Relaxed structures: LiMgPtSn

One point defect at a time was put into LiMgPtSn: Li vacancy; Mg-on-Sn antisite; Pt vacancy. The perfect cell has 32 atoms. Its lattice was held, and the atoms relaxed.

A neutral Li vacancy in LiMgPtSn (F-43m), 32-atom cell, relaxed in PBEsol (VASP):
{"group": "F-43m", "cell": {"a": 12.831}, "sites": [["Li", "4c", 0.25, 0.25, 0.25], ["Li", "24f", 0, 0, 0.2487], ["Mg", "16e", 0.1242, 0.1242, 0.3758], ["Mg", "16e", 0.1314, 0.1314, 0.8686], ["Pt", "4a", 0, 0, 0], ["Pt", "4b", 0, 0, 0.5], ["Pt", "24g", 0.0032, 0.25, 0.25], ["Sn", "16e", 0.124, 0.124, 0.124], ["Sn", "16e", 0.1271, 0.1271, 0.6271]]}

A neutral Mg-on-Sn antisite in LiMgPtSn (F-43m), 32-atom cell, relaxed in PBEsol (VASP):
{"group": "F-43m", "cell": {"a": 12.831}, "sites": [["Li", "16e", 0.1245, 0.1245, 0.6245], ["Li", "16e", 0.1251, 0.1251, 0.1251], ["Mg", "4a", 0, 0, 0], ["Mg", "4c", 0.25, 0.25, 0.25], ["Mg", "4d", 0.25, 0.25, 0.75], ["Mg", "24f", 0, 0, 0.2484], ["Pt", "16e", 0.1248, 0.1248, 0.3752], ["Pt", "16e", 0.1257, 0.1257, 0.8743], ["Sn", "4b", 0, 0, 0.5], ["Sn", "24g", 0.0004, 0.25, 0.25]]}

A neutral Pt vacancy in LiMgPtSn (F-43m), 32-atom cell, relaxed in PBEsol (VASP):
{"group": "F-43m", "cell": {"a": 12.831}, "sites": [["Li", "4c", 0.25, 0.25, 0.25], ["Li", "4d", 0.25, 0.25, 0.75], ["Li", "24f", 0, 0, 0.2558], ["Mg", "16e", 0.1236, 0.1236, 0.8764], ["Mg", "16e", 0.1266, 0.1266, 0.3734], ["Pt", "4b", 0, 0, 0.5], ["Pt", "24g", 0.0006, 0.25, 0.75], ["Sn", "16e", 0.1232, 0.1232, 0.1232], ["Sn", "16e", 0.1256, 0.1256, 0.6256]]}
